Relaxed structures: ZrTaMo4

Shear strain was applied to ZrTaMo4 between [010] and [001]. The strain is the decrease of the right angle between them, in hundredths of a radian. Indices refer to the conventional cell of the ordered crystal (Cmmm). On the tetragonal axes of the simpler crystal in which Zr and Ta aren't told apart, [001] is of the type <110> and [010] is of the type <001>. Only the atoms relaxed in the strained cells.

ZrTaMo4 (Cmmm), +1.2% shear strain between [010] and [001], relaxed in r2SCAN (VASP):
{"group": "C2/m", "cell": {"a": 9.858, "b": 4.54, "c": 4.538, "beta": 90.69}, "sites": [["Mo", "4i", 0.1749, 0, 0.5003], ["Mo", "4i", 0.1754, 0.5, 0.9999], ["Ta", "2d", 0, 0.5, 0.5], ["Zr", "2a", 0, 0, 0]]}

ZrTaMo4 (Cmmm), +1.2% shear strain between [010] and [001], relaxed in PBEsol (VASP):
{"group": "C2/m", "cell": {"a": 9.75, "b": 4.506, "c": 4.507, "beta": 90.69}, "sites": [["Mo", "4i", 0.1742, 0, 0.5002], ["Mo", "4i", 0.1744, 0.5, 0.9999], ["Ta", "2d", 0, 0.5, 0.5], ["Zr", "2a", 0, 0, 0]]}

ZrTaMo4 (Cmmm), +2.4% shear strain between [010] and [001], relaxed in r2SCAN (VASP):
{"group": "C2/m", "cell": {"a": 9.859, "b": 4.54, "c": 4.538, "beta": 91.38}, "sites": [["Mo", "4i", 0.1748, 0, 0.5005], ["Mo", "4i", 0.1754, 0.5, 0.9998], ["Ta", "2d", 0, 0.5, 0.5], ["Zr", "2a", 0, 0, 0]]}

ZrTaMo4 (Cmmm), +2.4% shear strain between [010] and [001], relaxed in PBEsol (VASP):
{"group": "C2/m", "cell": {"a": 9.75, "b": 4.506, "c": 4.508, "beta": 91.38}, "sites": [["Mo", "4i", 0.1742, 0, 0.5003], ["Mo", "4i", 0.1744, 0.5, 0.9997], ["Ta", "2d", 0, 0.5, 0.5], ["Zr", "2a", 0, 0, 0]]}

ZrTaMo4 (Cmmm), +3.6% shear strain between [010] and [001], relaxed in r2SCAN (VASP):
{"group": "C2/m", "cell": {"a": 9.86, "b": 4.54, "c": 4.538, "beta": 92.06}, "sites": [["Mo", "4i", 0.1748, 0, 0.5008], ["Mo", "4i", 0.1754, 0.5, 0.9997], ["Ta", "2d", 0, 0.5, 0.5], ["Zr", "2a", 0, 0, 0]]}

ZrTaMo4 (Cmmm), +3.6% shear strain between [010] and [001], relaxed in PBEsol (VASP):
{"group": "C2/m", "cell": {"a": 9.751, "b": 4.506, "c": 4.508, "beta": 92.06}, "sites": [["Mo", "4i", 0.1742, 0, 0.5005], ["Mo", "4i", 0.1745, 0.5, 0.9995], ["Ta", "2d", 0, 0.5, 0.5], ["Zr", "2a", 0, 0, 0]]}
